Computed properties of Ca4Al3GaAs4O4 (P1)

Ca4Al3GaAs4O4 was derived from MgGaNO (Pca21) by replacing N by As, then replacing 75% of the Ga by Al in an ordered pattern, then replacing Mg by Ca.

We optimised the atoms and lattice with plane-wave r2SCAN. For comparison we relaxed it with the hybrid HSE06 and PBEsol.

Computing times, on virtual CPUs of a shared Intel Xeon server
Method | k-points | One run
r2SCAN | 4×4×4 | 2.3 min on 2 CPUs
PBEsol | 4×4×4 | 2.4 min on 1 CPU
DD-r2SCANH+SOC | 2×2×2 | 4.4 min on 4 CPUs
HSE06 | 3×3×3 | 3.7 min on 2 CPUs
One run is the wall time to compute the 16-atom cell from scratch, at fixed geometry with those k-points, plus any analysis of its bands, orbitals and charges, which differs between methods. One run of DD-r2SCANH+SOC leaves out the run for its permittivity. Semilocal runs correct the energies, forces and stresses of HSE06 for a coarse k-mesh, and a single run's time leaves them out.

The HSE06 k-mesh is coarse, which can put its gap about 0.05 eV off.

The crystal is triclinic (P1). Its primitive cell in POSCAR format:
Ca4Al3GaAs4O4
1.0
6.8009 0.0177 -0.01
0.0175 6.9481 0.0444
-0.0093 0.0369 6.5535
As O Ca Al Ga
4 4 4 3 1
Direct
0.1001 0.6514 0.6735
0.9014 0.3448 0.1721
0.4006 0.6563 0.1726
0.5984 0.342 0.6748
0.0664 0.1307 0.6039
0.9365 0.8575 0.1014
0.4378 0.1446 0.1035
0.5631 0.8552 0.6024
0.1447 0.0793 0.9347
0.8565 0.927 0.4335
0.3546 0.0776 0.4339
0.6445 0.9256 0.9319
0.0595 0.637 0.0488
0.441 0.6357 0.5484
0.5594 0.3654 0.0499
0.9355 0.3699 0.5454

Property | r2SCAN | HSE06 | PBEsol
Band gap (eV) | 2.50 | 2.74 | 1.93
Formation energy (eV/atom) | −1.868 | −1.769 | −1.688
Volume per atom (Å³) | 19.35 | 19.49 | 19.13
Mean static permittivity | 12.3 | n/a | 13.6
Bulk modulus (GPa) | n/a | n/a | 66
Harmonic-mean electron mass (m_e) | 0.739 | 0.237 | 0.227

In r2SCAN the valence edge is mainly As p.

At 0 K, r2SCAN finds no imaginary vibration at the zone centre.